Relaxed structures: Mo2CrRuN4

In Mo2CrRuN4, every Ru atom was replaced by Ti, Nb or Ta. Each began in the structure of Mo2CrRuN4, and the atoms and the lattice relaxed within its symmetry.

Mo2CrRuN4 (P-3m1), relaxed in r2SCAN (our DFT code):
{"group": "P-3m1", "cell": {"a": 2.835, "c": 10.918}, "sites": [["Cr", "1a", 0, 0, 0], ["Mo", "2c", 0, 0, 0.2423], ["N", "2d", "1/3", "2/3", 0.116], ["N", "2d", "1/3", "2/3", 0.364], ["Ru", "1b", 0, 0, 0.5]]}

Mo2CrRuN4 (P-3m1), relaxed in optB88-vdW (VASP):
{"group": "P-3m1", "cell": {"a": 2.847, "c": 11.011}, "sites": [["Cr", "1a", 0, 0, 0], ["Mo", "2c", 0, 0, 0.242], ["N", "2d", "1/3", "2/3", 0.1162], ["N", "2d", "1/3", "2/3", 0.3629], ["Ru", "1b", 0, 0, 0.5]]}

Mo2CrRuN4 (P-3m1), relaxed in r2SCAN+rVV10 (our DFT code):
{"group": "P-3m1", "cell": {"a": 2.828, "c": 10.904}, "sites": [["Cr", "1a", 0, 0, 0], ["Mo", "2c", 0, 0, 0.2423], ["N", "2d", "1/3", "2/3", 0.1159], ["N", "2d", "1/3", "2/3", 0.3642], ["Ru", "1b", 0, 0, 0.5]]}

Mo2CrRuN4 (P-3m1), relaxed in TM (VASP):
{"group": "P-3m1", "cell": {"a": 2.83, "c": 10.977}, "sites": [["Cr", "1a", 0, 0, 0], ["Mo", "2c", 0, 0, 0.2422], ["N", "2d", "1/3", "2/3", 0.1162], ["N", "2d", "1/3", "2/3", 0.3641], ["Ru", "1b", 0, 0, 0.5]]}

Mo2CrRuN4 (P-3m1), relaxed in HSE06 (our DFT code):
{"group": "P-3m1", "cell": {"a": 2.832, "c": 10.825}, "sites": [["Cr", "1a", 0, 0, 0], ["Mo", "2c", 0, 0, 0.245], ["N", "2d", "1/3", "2/3", 0.1232], ["N", "2d", "1/3", "2/3", 0.3675], ["Ru", "1b", 0, 0, 0.5]]}

Mo2CrRuN4 (P-3m1), relaxed in HSE12s (our DFT code):
{"group": "P-3m1", "cell": {"a": 2.834, "c": 10.825}, "sites": [["Cr", "1a", 0, 0, 0], ["Mo", "2c", 0, 0, 0.2466], ["N", "2d", "1/3", "2/3", 0.1268], ["N", "2d", "1/3", "2/3", 0.3681], ["Ru", "1b", 0, 0, 0.5]]}

Mo2CrRuN4 (P-3m1), relaxed in BLYP (SIESTA):
{"group": "P-3m1", "cell": {"a": 2.893, "c": 11.139}, "sites": [["Cr", "1a", 0, 0, 0], ["Mo", "2c", 0, 0, 0.2414], ["N", "2d", "1/3", "2/3", 0.1151], ["N", "2d", "1/3", "2/3", 0.3617], ["Ru", "1b", 0, 0, 0.5]]}

Mo2CrTiN4 (P-3m1), relaxed in PBEsol (our DFT code):
{"group": "P-3m1", "cell": {"a": 2.813, "c": 10.826}, "sites": [["Cr", "1a", 0, 0, 0], ["Mo", "2c", 0, 0, 0.2435], ["N", "2d", "1/3", "2/3", 0.1167], ["N", "2d", "1/3", "2/3", 0.3698], ["Ti", "1b", 0, 0, 0.5]]}

Mo2CrTiN4 (P-3m1), relaxed in optB88-vdW (VASP):
{"group": "P-3m1", "cell": {"a": 2.847, "c": 10.926}, "sites": [["Cr", "1a", 0, 0, 0], ["Mo", "2c", 0, 0, 0.2438], ["N", "2d", "1/3", "2/3", 0.1176], ["N", "2d", "1/3", "2/3", 0.3701], ["Ti", "1b", 0, 0, 0.5]]}

Mo2CrTiN4 (P-3m1), relaxed in r2SCAN+rVV10 (our DFT code):
{"group": "P-3m1", "cell": {"a": 2.829, "c": 10.845}, "sites": [["Cr", "1a", 0, 0, 0], ["Mo", "2c", 0, 0, 0.2435], ["N", "2d", "1/3", "2/3", 0.1167], ["N", "2d", "1/3", "2/3", 0.3705], ["Ti", "1b", 0, 0, 0.5]]}

Mo2CrTiN4 (P-3m1), relaxed in TM (VASP):
{"group": "P-3m1", "cell": {"a": 2.83, "c": 10.922}, "sites": [["Cr", "1a", 0, 0, 0], ["Mo", "2c", 0, 0, 0.2434], ["N", "2d", "1/3", "2/3", 0.117], ["N", "2d", "1/3", "2/3", 0.3698], ["Ti", "1b", 0, 0, 0.5]]}

Mo2CrTiN4 (P-3m1), relaxed in HSE06 (our DFT code):
{"group": "P-3m1", "cell": {"a": 2.815, "c": 10.859}, "sites": [["Cr", "1a", 0, 0, 0], ["Mo", "2c", 0, 0, 0.2446], ["N", "2d", "1/3", "2/3", 0.1213], ["N", "2d", "1/3", "2/3", 0.3706], ["Ti", "1b", 0, 0, 0.5]]}

Mo2CrTiN4 (P-3m1), relaxed in HSE12s (our DFT code):
{"group": "P-3m1", "cell": {"a": 2.819, "c": 10.865}, "sites": [["Cr", "1a", 0, 0, 0], ["Mo", "2c", 0, 0, 0.2463], ["N", "2d", "1/3", "2/3", 0.1262], ["N", "2d", "1/3", "2/3", 0.3719], ["Ti", "1b", 0, 0, 0.5]]}

Mo2CrTiN4 (P-3m1), relaxed in BLYP (SIESTA):
{"group": "P-3m1", "cell": {"a": 2.891, "c": 11.03}, "sites": [["Cr", "1a", 0, 0, 0], ["Mo", "2c", 0, 0, 0.2437], ["N", "2d", "1/3", "2/3", 0.1168], ["N", "2d", "1/3", "2/3", 0.371], ["Ti", "1b", 0, 0, 0.5]]}

Mo2CrNbN4 (P-3m1), relaxed in r2SCAN (our DFT code):
{"group": "P-3m1", "cell": {"a": 2.846, "c": 11.107}, "sites": [["Cr", "1a", 0, 0, 0], ["Mo", "2c", 0, 0, 0.2375], ["N", "2d", "1/3", "2/3", 0.1143], ["N", "2d", "1/3", "2/3", 0.3595], ["Nb", "1b", 0, 0, 0.5]]}

Mo2CrNbN4 (P-3m1), relaxed in PBEsol (our DFT code):
{"group": "P-3m1", "cell": {"a": 2.829, "c": 11.036}, "sites": [["Cr", "1a", 0, 0, 0], ["Mo", "2c", 0, 0, 0.2381], ["N", "2d", "1/3", "2/3", 0.1145], ["N", "2d", "1/3", "2/3", 0.3609], ["Nb", "1b", 0, 0, 0.5]]}

Mo2CrNbN4 (P-3m1), relaxed in optB88-vdW (VASP):
{"group": "P-3m1", "cell": {"a": 2.864, "c": 11.179}, "sites": [["Cr", "1a", 0, 0, 0], ["Mo", "2c", 0, 0, 0.2374], ["N", "2d", "1/3", "2/3", 0.1149], ["N", "2d", "1/3", "2/3", 0.3589], ["Nb", "1b", 0, 0, 0.5]]}

Mo2CrNbN4 (P-3m1), relaxed in r2SCAN+rVV10 (our DFT code):
{"group": "P-3m1", "cell": {"a": 2.84, "c": 11.093}, "sites": [["Cr", "1a", 0, 0, 0], ["Mo", "2c", 0, 0, 0.2375], ["N", "2d", "1/3", "2/3", 0.1142], ["N", "2d", "1/3", "2/3", 0.3597], ["Nb", "1b", 0, 0, 0.5]]}

Mo2CrNbN4 (P-3m1), relaxed in TM (VASP):
{"group": "P-3m1", "cell": {"a": 2.843, "c": 11.129}, "sites": [["Cr", "1a", 0, 0, 0], ["Mo", "2c", 0, 0, 0.2382], ["N", "2d", "1/3", "2/3", 0.1149], ["N", "2d", "1/3", "2/3", 0.3611], ["Nb", "1b", 0, 0, 0.5]]}

Mo2CrNbN4 (P-3m1), relaxed in HSE06 (our DFT code):
{"group": "P-3m1", "cell": {"a": 2.828, "c": 11.098}, "sites": [["Cr", "1a", 0, 0, 0], ["Mo", "2c", 0, 0, 0.239], ["N", "2d", "1/3", "2/3", 0.1195], ["N", "2d", "1/3", "2/3", 0.3603], ["Nb", "1b", 0, 0, 0.5]]}

Mo2CrNbN4 (P-3m1), relaxed in HSE12s (our DFT code):
{"group": "P-3m1", "cell": {"a": 2.828, "c": 11.118}, "sites": [["Cr", "1a", 0, 0, 0], ["Mo", "2c", 0, 0, 0.2405], ["N", "2d", "1/3", "2/3", 0.1238], ["N", "2d", "1/3", "2/3", 0.3605], ["Nb", "1b", 0, 0, 0.5]]}

Mo2CrNbN4 (P-3m1), relaxed in BLYP (SIESTA):
{"group": "P-3m1", "cell": {"a": 2.904, "c": 11.272}, "sites": [["Cr", "1a", 0, 0, 0], ["Mo", "2c", 0, 0, 0.2379], ["N", "2d", "1/3", "2/3", 0.1144], ["N", "2d", "1/3", "2/3", 0.3607], ["Nb", "1b", 0, 0, 0.5]]}

Mo2CrTaN4 (P-3m1), relaxed in PBEsol (our DFT code):
{"group": "P-3m1", "cell": {"a": 2.828, "c": 11.053}, "sites": [["Cr", "1a", 0, 0, 0], ["Mo", "2c", 0, 0, 0.2376], ["N", "2d", "1/3", "2/3", 0.1143], ["N", "2d", "1/3", "2/3", 0.3624], ["Ta", "1b", 0, 0, 0.5]]}

Mo2CrTaN4 (P-3m1), relaxed in optB88-vdW (VASP):
{"group": "P-3m1", "cell": {"a": 2.86, "c": 11.173}, "sites": [["Cr", "1a", 0, 0, 0], ["Mo", "2c", 0, 0, 0.2375], ["N", "2d", "1/3", "2/3", 0.115], ["N", "2d", "1/3", "2/3", 0.3621], ["Ta", "1b", 0, 0, 0.5]]}

Mo2CrTaN4 (P-3m1), relaxed in r2SCAN+rVV10 (our DFT code):
{"group": "P-3m1", "cell": {"a": 2.838, "c": 11.1}, "sites": [["Cr", "1a", 0, 0, 0], ["Mo", "2c", 0, 0, 0.2373], ["N", "2d", "1/3", "2/3", 0.1141], ["N", "2d", "1/3", "2/3", 0.3618], ["Ta", "1b", 0, 0, 0.5]]}

Mo2CrTaN4 (P-3m1), relaxed in TM (VASP):
{"group": "P-3m1", "cell": {"a": 2.842, "c": 11.148}, "sites": [["Cr", "1a", 0, 0, 0], ["Mo", "2c", 0, 0, 0.2376], ["N", "2d", "1/3", "2/3", 0.1146], ["N", "2d", "1/3", "2/3", 0.3627], ["Ta", "1b", 0, 0, 0.5]]}

Mo2CrTaN4 (P-3m1), relaxed in HSE06 (our DFT code):
{"group": "P-3m1", "cell": {"a": 2.828, "c": 11.117}, "sites": [["Cr", "1a", 0, 0, 0], ["Mo", "2c", 0, 0, 0.2385], ["N", "2d", "1/3", "2/3", 0.1193], ["N", "2d", "1/3", "2/3", 0.3615], ["Ta", "1b", 0, 0, 0.5]]}

Mo2CrTaN4 (P-3m1), relaxed in HSE12s (our DFT code):
{"group": "P-3m1", "cell": {"a": 2.829, "c": 11.13}, "sites": [["Cr", "1a", 0, 0, 0], ["Mo", "2c", 0, 0, 0.2401], ["N", "2d", "1/3", "2/3", 0.1234], ["N", "2d", "1/3", "2/3", 0.3619], ["Ta", "1b", 0, 0, 0.5]]}

Mo2CrTaN4 (P-3m1), relaxed in BLYP (SIESTA):
{"group": "P-3m1", "cell": {"a": 2.902, "c": 11.278}, "sites": [["Cr", "1a", 0, 0, 0], ["Mo", "2c", 0, 0, 0.2376], ["N", "2d", "1/3", "2/3", 0.1143], ["N", "2d", "1/3", "2/3", 0.3634], ["Ta", "1b", 0, 0, 0.5]]}

Mo2CrTaN4 (P-3m1), held on the lattice of Mo2CrRuN4, relaxed in r2SCAN (our DFT code):
{"group": "P-3m1", "cell": {"a": 2.835, "c": 10.921}, "sites": [["Cr", "1a", 0, 0, 0], ["Mo", "2c", 0, 0, 0.2372], ["N", "2d", "1/3", "2/3", 0.1137], ["N", "2d", "1/3", "2/3", 0.3623], ["Ta", "1b", 0, 0, 0.5]]}

Mo2CrTaN4 (P-3m1), held on the lattice of Mo2CrRuN4, relaxed in PBEsol (our DFT code):
{"group": "P-3m1", "cell": {"a": 2.811, "c": 10.894}, "sites": [["Cr", "1a", 0, 0, 0], ["Mo", "2c", 0, 0, 0.2375], ["N", "2d", "1/3", "2/3", 0.1138], ["N", "2d", "1/3", "2/3", 0.3627], ["Ta", "1b", 0, 0, 0.5]]}

Mo2CrTaN4 (P-3m1), held on the lattice of Mo2CrRuN4, relaxed in optB88-vdW (VASP):
{"group": "P-3m1", "cell": {"a": 2.846, "c": 11.014}, "sites": [["Cr", "1a", 0, 0, 0], ["Mo", "2c", 0, 0, 0.2375], ["N", "2d", "1/3", "2/3", 0.1145], ["N", "2d", "1/3", "2/3", 0.3625], ["Ta", "1b", 0, 0, 0.5]]}

Mo2CrTaN4 (P-3m1), held on the lattice of Mo2CrRuN4, relaxed in r2SCAN+rVV10 (our DFT code):
{"group": "P-3m1", "cell": {"a": 2.829, "c": 10.903}, "sites": [["Cr", "1a", 0, 0, 0], ["Mo", "2c", 0, 0, 0.2372], ["N", "2d", "1/3", "2/3", 0.1135], ["N", "2d", "1/3", "2/3", 0.3624], ["Ta", "1b", 0, 0, 0.5]]}

Mo2CrTaN4 (P-3m1), held on the lattice of Mo2CrRuN4, relaxed in TM (VASP):
{"group": "P-3m1", "cell": {"a": 2.83, "c": 10.977}, "sites": [["Cr", "1a", 0, 0, 0], ["Mo", "2c", 0, 0, 0.2376], ["N", "2d", "1/3", "2/3", 0.1141], ["N", "2d", "1/3", "2/3", 0.363], ["Ta", "1b", 0, 0, 0.5]]}

Mo2CrTaN4 (P-3m1), held on the lattice of Mo2CrRuN4, relaxed in HSE06 (our DFT code):
{"group": "P-3m1", "cell": {"a": 2.832, "c": 10.825}, "sites": [["Cr", "1a", 0, 0, 0], ["Mo", "2c", 0, 0, 0.2383], ["N", "2d", "1/3", "2/3", 0.1179], ["N", "2d", "1/3", "2/3", 0.3625], ["Ta", "1b", 0, 0, 0.5]]}

Mo2CrTaN4 (P-3m1), held on the lattice of Mo2CrRuN4, relaxed in HSE12s (our DFT code):
{"group": "P-3m1", "cell": {"a": 2.834, "c": 10.826}, "sites": [["Cr", "1a", 0, 0, 0], ["Mo", "2c", 0, 0, 0.2397], ["N", "2d", "1/3", "2/3", 0.1216], ["N", "2d", "1/3", "2/3", 0.3631], ["Ta", "1b", 0, 0, 0.5]]}

Mo2CrTaN4 (P-3m1), held on the lattice of Mo2CrRuN4, relaxed in BLYP (SIESTA):
{"group": "P-3m1", "cell": {"a": 2.893, "c": 11.14}, "sites": [["Cr", "1a", 0, 0, 0], ["Mo", "2c", 0, 0, 0.2377], ["N", "2d", "1/3", "2/3", 0.114], ["N", "2d", "1/3", "2/3", 0.3639], ["Ta", "1b", 0, 0, 0.5]]}
